Relaxed structures: Pt3Ag

The amount of Ga in Pt3Ag was varied, by putting it in place of one Pt atom in cells of 36, 16 and 8 atoms. In each cell the atoms and the lattice relaxed.

Pt3Ag (Pm-3m), relaxed in LDA (GPAW):
{"group": "Pm-3m", "cell": {"a": 3.907}, "sites": [["Ag", "1a", 0, 0, 0], ["Pt", "3c", 0, 0.5, 0.5]]}

Pt3Ag (Pm-3m), relaxed in r2SCAN+rVV10 (VASP):
{"group": "Pm-3m", "cell": {"a": 3.961}, "sites": [["Ag", "1a", 0, 0, 0], ["Pt", "3c", 0, 0.5, 0.5]]}

Ga substituting for Pt in Pt3Ag (Pm-3m), 3.7% Ga, relaxed in r2SCAN (our DFT code):
36
Lattice="0.0023 -7.962 3.9809 3.9417 -0.0034 7.9574 -7.8821 3.9821 -0.0024" pbc="T T T"
Pt -0.003 -1.985 1.983
Pt -5.909 0.002 1.989
Pt -1.944 0.016 1.985
Pt -3.922 1.976 1.99
Pt -1.935 -5.967 4.006
Ag -7.875 -3.976 3.977
Ag -3.94 -3.982 3.987
Ag 0.004 -3.969 3.977
Pt -5.929 -1.981 4.012
Pt -1.978 -1.993 3.979
Ag -3.94 0 3.978
Ag -0.002 -0.013 3.981
Pt -5.902 1.993 3.977
Ga 0.002 -5.972 5.97
Pt -5.932 -3.956 5.968
Pt -1.945 -4.007 5.968
Pt 1.946 -3.999 5.973
Pt -3.958 -1.977 5.966
Pt 0.005 -1.998 5.975
Pt -1.971 -0.002 5.967
Pt 1.977 0.012 5.963
Pt -3.936 2.001 5.978
Pt -1.949 -5.982 7.925
Pt 1.94 -5.978 7.933
Ag -3.937 -3.981 7.95
Pt -1.977 -1.994 7.949
Ag -0.002 -3.986 7.96
Pt 1.972 -1.993 7.958
Ag -3.948 -0.003 7.958
Ag 0.01 -0.001 7.956
Pt -1.962 1.99 7.964
Pt -0.01 -5.978 9.938
Pt -1.968 -3.983 9.947
Pt -0.002 -2.005 9.935
Pt 1.967 -3.998 9.952
Pt -3.926 -1.988 9.956

Ga substituting for Pt in Pt3Ag (Pm-3m), 3.7% Ga, relaxed in PBEsol (our DFT code):
36
Lattice="0.0006 -7.9028 3.9504 3.9164 -0.0016 7.8981 -7.8331 3.9517 -0.0007" pbc="T T T"
Pt -0.003 -1.97 1.969
Pt -5.873 0.004 1.975
Pt -1.938 0.013 1.972
Pt -3.897 1.964 1.976
Pt -1.964 -1.977 3.95
Ag -3.916 0 3.949
Ag -0.001 -0.007 3.948
Pt -5.869 1.977 3.948
Ag 0.004 -7.896 3.952
Pt -1.933 -5.923 3.968
Ag -3.917 -3.952 3.955
Ag 0.002 -3.945 3.951
Pt -5.889 -1.969 3.974
Ga 0 -5.928 5.925
Pt -1.941 -3.97 5.924
Pt 1.938 -3.966 5.927
Pt -5.891 -3.934 5.924
Pt -3.936 -1.964 5.922
Pt 0.004 -1.982 5.93
Pt -1.959 -0.005 5.923
Pt 1.962 0.007 5.92
Pt -3.913 1.984 5.934
Pt -1.943 -5.935 7.875
Pt 1.934 -5.932 7.881
Ag -3.915 -3.952 7.894
Ag -0.003 -3.959 7.897
Pt -1.965 -1.978 7.894
Pt 1.958 -1.977 7.898
Ag -3.923 -0.002 7.899
Ag 0.007 -0.001 7.897
Pt -1.952 1.976 7.902
Pt -0.01 -5.932 9.865
Pt -1.958 -3.953 9.873
Pt 1.954 -3.961 9.877
Pt -3.906 -1.973 9.882
Pt -0.003 -1.987 9.862

Ga substituting for Pt in Pt3Ag (Pm-3m), 3.7% Ga, relaxed in HSE06 (our DFT code):
36
Lattice="-0.0001 -7.9526 3.972 3.9324 -0.0004 7.9431 -7.8647 3.9761 -0.0002" pbc="T T T"
Pt -0.006 -1.987 1.979
Pt -5.901 -0.01 1.992
Pt -1.946 0.007 1.976
Pt -3.929 1.966 1.989
Pt -1.934 -5.963 4.006
Ag -7.859 -3.971 3.972
Ag -3.934 -3.978 3.982
Ag 0.004 -3.964 3.971
Pt -5.91 -1.975 4.021
Pt -1.975 -1.996 3.967
Ag -3.932 0 3.972
Ag -0.004 -0.012 3.972
Pt -5.89 1.996 3.976
Ga 0 -5.965 5.958
Pt -1.942 -4.01 5.954
Pt 1.946 -3.984 5.967
Pt -5.923 -3.943 5.961
Pt -3.936 -1.967 5.954
Pt 0.006 -1.99 5.964
Pt -1.964 0.009 5.951
Pt 1.975 0.028 5.952
Pt -3.919 2.007 5.974
Pt -1.955 -5.978 7.894
Pt 1.933 -5.966 7.909
Ag -3.931 -3.975 7.933
Ag -0.006 -3.982 7.943
Pt -1.974 -1.996 7.924
Pt 1.966 -1.989 7.943
Ag -3.937 0 7.946
Ag 0.004 -0.001 7.94
Pt -1.958 1.995 7.963
Pt -0.022 -5.968 9.919
Pt -1.966 -3.977 9.929
Pt 1.957 -4.005 9.934
Pt -3.911 -1.986 9.939
Pt -0.013 -2.008 9.912

Ga substituting for Pt in Pt3Ag (Pm-3m), 8.33% Ga, relaxed in r2SCAN (our DFT code):
{"group": "I4/mmm", "cell": {"a": 7.977, "c": 7.837}, "sites": [["Ag", "8h", 0.2481, 0.2481, 0.5], ["Ga", "2a", 0, 0, 0], ["Pt", "2b", 0, 0, 0.5], ["Pt", "4c", 0, 0.5, 0], ["Pt", "16n", 0, 0.2474, 0.2458]]}

Ga substituting for Pt in Pt3Ag (Pm-3m), 8.33% Ga, relaxed in PBEsol (our DFT code):
{"group": "I4/mmm", "cell": {"a": 7.92, "c": 7.787}, "sites": [["Ag", "8h", 0.2493, 0.2493, 0.5], ["Ga", "2a", 0, 0, 0], ["Pt", "2b", 0, 0, 0.5], ["Pt", "4c", 0, 0.5, 0], ["Pt", "16n", 0, 0.2479, 0.2475]]}

Ga substituting for Pt in Pt3Ag (Pm-3m), 8.33% Ga, relaxed in HSE06 (our DFT code):
{"group": "I4/mmm", "cell": {"a": 7.96, "c": 7.84}, "sites": [["Ag", "8h", 0.247, 0.247, 0.5], ["Ga", "2a", 0, 0, 0], ["Pt", "2b", 0, 0, 0.5], ["Pt", "4c", 0, 0.5, 0], ["Pt", "16n", 0, 0.2474, 0.2445]]}

Ga substituting for Pt in Pt3Ag (Pm-3m), 16.7% Ga, relaxed in r2SCAN (our DFT code):
{"group": "I4/mmm", "cell": {"a": 5.686, "c": 7.679}, "sites": [["Ag", "4c", 0, 0.5, 0], ["Ga", "2b", 0, 0, 0.5], ["Pt", "2a", 0, 0, 0], ["Pt", "8f", 0.25, 0.25, 0.25]]}

Ga substituting for Pt in Pt3Ag (Pm-3m), 16.7% Ga, relaxed in PBEsol (our DFT code):
{"group": "I4/mmm", "cell": {"a": 5.642, "c": 7.648}, "sites": [["Ag", "4c", 0, 0.5, 0], ["Ga", "2b", 0, 0, 0.5], ["Pt", "2a", 0, 0, 0], ["Pt", "8f", 0.25, 0.25, 0.25]]}

Ga substituting for Pt in Pt3Ag (Pm-3m), 16.7% Ga, relaxed in LDA (GPAW):
{"group": "I4/mmm", "cell": {"a": 5.598, "c": 7.572}, "sites": [["Ag", "4c", 0, 0.5, 0], ["Ga", "2b", 0, 0, 0.5], ["Pt", "2a", 0, 0, 0], ["Pt", "8f", 0.25, 0.25, 0.25]]}

Ga substituting for Pt in Pt3Ag (Pm-3m), 16.7% Ga, relaxed in r2SCAN+rVV10 (VASP):
{"group": "I4/mmm", "cell": {"a": 5.672, "c": 7.667}, "sites": [["Ag", "4c", 0, 0.5, 0], ["Ga", "2b", 0, 0, 0.5], ["Pt", "2a", 0, 0, 0], ["Pt", "8f", 0.25, 0.25, 0.25]]}

Ga substituting for Pt in Pt3Ag (Pm-3m), 16.7% Ga, relaxed in HSE06 (our DFT code):
{"group": "I4/mmm", "cell": {"a": 5.694, "c": 7.636}, "sites": [["Ag", "4c", 0, 0.5, 0], ["Ga", "2b", 0, 0, 0.5], ["Pt", "2a", 0, 0, 0], ["Pt", "8f", 0.25, 0.25, 0.25]]}
